Relaxed structures: GaSe

In GaSe, a fraction x of the Se atoms was replaced by Te. Every composition used one cell of 8 atoms with 4 of these sites, and the atoms and the lattice relaxed.

GaSe (Cm), relaxed in rVV10 (our DFT code):
{"group": "Cm", "cell": {"a": 6.661, "b": 3.848, "c": 8.303, "beta": 105.53}, "sites": [["Ga", "2a", 0.0051, 0, 0.015], ["Ga", "2a", 0.4017, 0.5, 0.7053], ["Se", "2a", 0.0192, 0.5, 0.5579], ["Se", "2a", 0.2208, 0.5, 0.1621]]}

GaSe (Cm), relaxed in optB88-vdW (VASP):
{"group": "Cm", "cell": {"a": 6.608, "b": 3.816, "c": 8.344, "beta": 105.34}, "sites": [["Ga", "2a", 0.0045, 0, 0.013], ["Ga", "2a", 0.4023, 0.5, 0.7073], ["Se", "2a", 0.02, 0.5, 0.5609], ["Se", "2a", 0.22, 0.5, 0.1592]]}

GaSe (Cm), relaxed in LDA (CP2K):
{"group": "Cm", "cell": {"a": 6.455, "b": 3.729, "c": 8.165, "beta": 105.28}, "sites": [["Ga", "2a", 0.0043, 0, 0.0131], ["Ga", "2a", 0.4025, 0.5, 0.7073], ["Se", "2a", 0.0198, 0.5, 0.5593], ["Se", "2a", 0.2202, 0.5, 0.1608]]}

Ga2TeSe (Pm), relaxed in optB88-vdW (VASP):
{"group": "Pm", "cell": {"a": 6.866, "b": 3.989, "c": 8.668, "beta": 106.75}, "sites": [["Ga", "1a", 0.0008, 0, 0.9909], ["Ga", "1a", 0.1083, 0, 0.2866], ["Ga", "1b", 0.484, 0.5, 0.9924], ["Ga", "1b", 0.5923, 0.5, 0.2894], ["Se", "1a", 0.2777, 0, 0.8555], ["Se", "1a", 0.4828, 0, 0.4249], ["Te", "1b", 0.7671, 0.5, 0.8322], ["Te", "1b", 0.9933, 0.5, 0.4473]]}

Ga2TeSe (Pm), relaxed in r2SCAN+D3(BJ) (GPAW):
{"group": "Pm", "cell": {"a": 6.756, "b": 3.923, "c": 8.636, "beta": 106.52}, "sites": [["Ga", "1a", 0.0015, 0, 0.9926], ["Ga", "1a", 0.1077, 0, 0.2851], ["Ga", "1b", 0.4847, 0.5, 0.994], ["Ga", "1b", 0.5915, 0.5, 0.2877], ["Se", "1a", 0.2791, 0, 0.8588], ["Se", "1a", 0.4818, 0, 0.4216], ["Te", "1b", 0.7687, 0.5, 0.8364], ["Te", "1b", 0.9913, 0.5, 0.4431]]}

Ga2TeSe (Pm), relaxed in LDA (CP2K):
{"group": "Pm", "cell": {"a": 6.71, "b": 3.897, "c": 8.481, "beta": 106.72}, "sites": [["Ga", "1a", 0.0018, 0, 0.9907], ["Ga", "1a", 0.1088, 0, 0.2864], ["Ga", "1b", 0.4835, 0.5, 0.9926], ["Ga", "1b", 0.5913, 0.5, 0.2895], ["Se", "1a", 0.2776, 0, 0.8539], ["Se", "1a", 0.4835, 0, 0.4267], ["Te", "1b", 0.7668, 0.5, 0.8314], ["Te", "1b", 0.9931, 0.5, 0.448]]}

GaTe (Cm), relaxed in rVV10 (our DFT code):
{"group": "Cm", "cell": {"a": 7.215, "b": 4.172, "c": 8.732, "beta": 106.08}, "sites": [["Ga", "2a", 0.0959, 0, 0.2874], ["Ga", "2a", 0.4971, 0.5, 0.9921], ["Te", "2a", 0.2797, 0, 0.8402], ["Te", "2a", 0.4805, 0, 0.4399]]}

GaTe (Cm), relaxed in optB88-vdW (VASP):
{"group": "Cm", "cell": {"a": 7.159, "b": 4.136, "c": 8.789, "beta": 105.78}, "sites": [["Ga", "2a", 0.002, 0, 0.0056], ["Ga", "2a", 0.4049, 0.5, 0.7148], ["Te", "2a", 0.0209, 0.5, 0.5635], ["Te", "2a", 0.219, 0.5, 0.1564]]}

GaTe (Cm), relaxed in r2SCAN+D3(BJ) (GPAW):
{"group": "Cm", "cell": {"a": 7.038, "b": 4.066, "c": 8.765, "beta": 105.54}, "sites": [["Ga", "2a", 0.0945, 0, 0.2834], ["Ga", "2a", 0.4986, 0.5, 0.9963], ["Te", "2a", 0.2825, 0, 0.8479], ["Te", "2a", 0.4776, 0, 0.4321]]}

GaTe (Cm), relaxed in LDA (CP2K):
{"group": "Cm", "cell": {"a": 6.996, "b": 4.044, "c": 8.589, "beta": 105.86}, "sites": [["Ga", "2a", 0.0956, 0, 0.2854], ["Ga", "2a", 0.4974, 0.5, 0.9942], ["Te", "2a", 0.2799, 0, 0.8421], ["Te", "2a", 0.4802, 0, 0.438]]}
